Relaxed structures: TiTa2NiSi4

Hydrostatic pressure was applied to TiTa2NiSi4. The atoms and the lattice relaxed at each pressure.

TiTa2NiSi4 (Pmm2), relaxed in r2SCAN (doubtful: it relaxed to a cell whose proportions differ from the given one's by over 8%):
{"group": "Pmm2", "cell": {"a": 3.611, "b": 6.92, "c": 4.618}, "sites": [["Ni", "1c", 0.5, 0, 0.492], ["Si", "2g", 0, 0.2248, 0.5157], ["Si", "2h", 0.5, 0.2408, 0.1302], ["Ta", "1a", 0, 0, 0.9767], ["Ta", "1b", 0, 0.5, 0.0694], ["Ti", "1d", 0.5, 0.5, 0.5762]]}

TiTa2NiSi4 (Pmm2), relaxed in HSE06:
{"group": "Pmm2", "cell": {"a": 3.354, "b": 7.481, "c": 4.61}, "sites": [["Ni", "1c", 0.5, 0, 0.4949], ["Si", "2g", 0, 0.2287, 0.5663], ["Si", "2h", 0.5, 0.2419, 0.1428], ["Ta", "1a", 0, 0, 0.989], ["Ta", "1b", 0, 0.5, 0.9968], ["Ti", "1d", 0.5, 0.5, 0.5069]]}

TiTa2NiSi4 (Pmm2), at 1.5 GPa, relaxed in PBEsol:
{"group": "Pmm2", "cell": {"a": 3.389, "b": 7.392, "c": 4.516}, "sites": [["Ni", "1c", 0.5, 0, 0.5], ["Si", "2g", 0, 0.2291, 0.5589], ["Si", "2h", 0.5, 0.2434, 0.1344], ["Ta", "1a", 0, 0, 0.9953], ["Ta", "1b", 0, 0.5, 0.0048], ["Ti", "1d", 0.5, 0.5, 0.5192]]}

TiTa2NiSi4 (Pmm2), at 1.5 GPa, relaxed in r2SCAN (doubtful: it relaxed to a cell whose proportions differ from the given one's by over 8%):
{"group": "Pmm2", "cell": {"a": 3.604, "b": 6.905, "c": 4.596}, "sites": [["Ni", "1c", 0.5, 0, 0.4929], ["Si", "2g", 0, 0.2252, 0.5158], ["Si", "2h", 0.5, 0.241, 0.1297], ["Ta", "1a", 0, 0, 0.9772], ["Ta", "1b", 0, 0.5, 0.0684], ["Ti", "1d", 0.5, 0.5, 0.5765]]}

TiTa2NiSi4 (Pmm2), at 1.5 GPa, relaxed in HSE06:
{"group": "Pmm2", "cell": {"a": 3.352, "b": 7.465, "c": 4.581}, "sites": [["Ni", "1c", 0.5, 0, 0.496], ["Si", "2g", 0, 0.2288, 0.5648], ["Si", "2h", 0.5, 0.2421, 0.1416], ["Ta", "1a", 0, 0, 0.9903], ["Ta", "1b", 0, 0.5, 0.9981], ["Ti", "1d", 0.5, 0.5, 0.5087]]}

TiTa2NiSi4 (Pmm2), at 3 GPa, relaxed in PBEsol:
{"group": "Pmm2", "cell": {"a": 3.39, "b": 7.369, "c": 4.487}, "sites": [["Ni", "1c", 0.5, 0, 0.5012], ["Si", "2g", 0, 0.2293, 0.5571], ["Si", "2h", 0.5, 0.2435, 0.1328], ["Ta", "1a", 0, 0, 0.9964], ["Ta", "1b", 0, 0.5, 0.0071], ["Ti", "1d", 0.5, 0.5, 0.5215]]}

TiTa2NiSi4 (Pmm2), at 3 GPa, relaxed in r2SCAN (doubtful: it relaxed to a cell whose proportions differ from the given one's by over 8%):
{"group": "Pmm2", "cell": {"a": 3.597, "b": 6.888, "c": 4.575}, "sites": [["Ni", "1c", 0.5, 0, 0.4936], ["Si", "2g", 0, 0.2255, 0.5157], ["Si", "2h", 0.5, 0.2411, 0.1294], ["Ta", "1a", 0, 0, 0.9776], ["Ta", "1b", 0, 0.5, 0.0677], ["Ti", "1d", 0.5, 0.5, 0.5769]]}

TiTa2NiSi4 (Pmm2), at 3 GPa, relaxed in HSE06:
{"group": "Pmm2", "cell": {"a": 3.348, "b": 7.446, "c": 4.558}, "sites": [["Ni", "1c", 0.5, 0, 0.4968], ["Si", "2g", 0, 0.2289, 0.5637], ["Si", "2h", 0.5, 0.2423, 0.1406], ["Ta", "1a", 0, 0, 0.9913], ["Ta", "1b", 0, 0.5, 0.9992], ["Ti", "1d", 0.5, 0.5, 0.5101]]}

TiTa2NiSi4 (Pmm2), at 6 GPa, relaxed in PBEsol:
{"group": "Pmm2", "cell": {"a": 3.399, "b": 7.316, "c": 4.428}, "sites": [["Ni", "1c", 0.5, 0, 0.5037], ["Si", "2g", 0, 0.2298, 0.553], ["Si", "2h", 0.5, 0.2438, 0.1287], ["Ta", "1a", 0, 0, 0.9988], ["Ta", "1b", 0, 0.5, 0.0127], ["Ti", "1d", 0.5, 0.5, 0.5274]]}

TiTa2NiSi4 (Pmm2), at 6 GPa, relaxed in r2SCAN (doubtful: it relaxed to a cell whose proportions differ from the given one's by over 8%):
{"group": "Pmm2", "cell": {"a": 3.584, "b": 6.864, "c": 4.537}, "sites": [["Ni", "1c", 0.5, 0, 0.4953], ["Si", "2g", 0, 0.226, 0.5168], ["Si", "2h", 0.5, 0.2413, 0.1289], ["Ta", "1a", 0, 0, 0.9789], ["Ta", "1b", 0, 0.5, 0.0646], ["Ti", "1d", 0.5, 0.5, 0.5758]]}

TiTa2NiSi4 (Pmm2), at 6 GPa, relaxed in HSE06:
{"group": "Pmm2", "cell": {"a": 3.34, "b": 7.415, "c": 4.514}, "sites": [["Ni", "1c", 0.5, 0, 0.4986], ["Si", "2g", 0, 0.229, 0.5615], ["Si", "2h", 0.5, 0.2426, 0.1386], ["Ta", "1a", 0, 0, 0.9933], ["Ta", "1b", 0, 0.5, 0.0013], ["Ti", "1d", 0.5, 0.5, 0.5126]]}
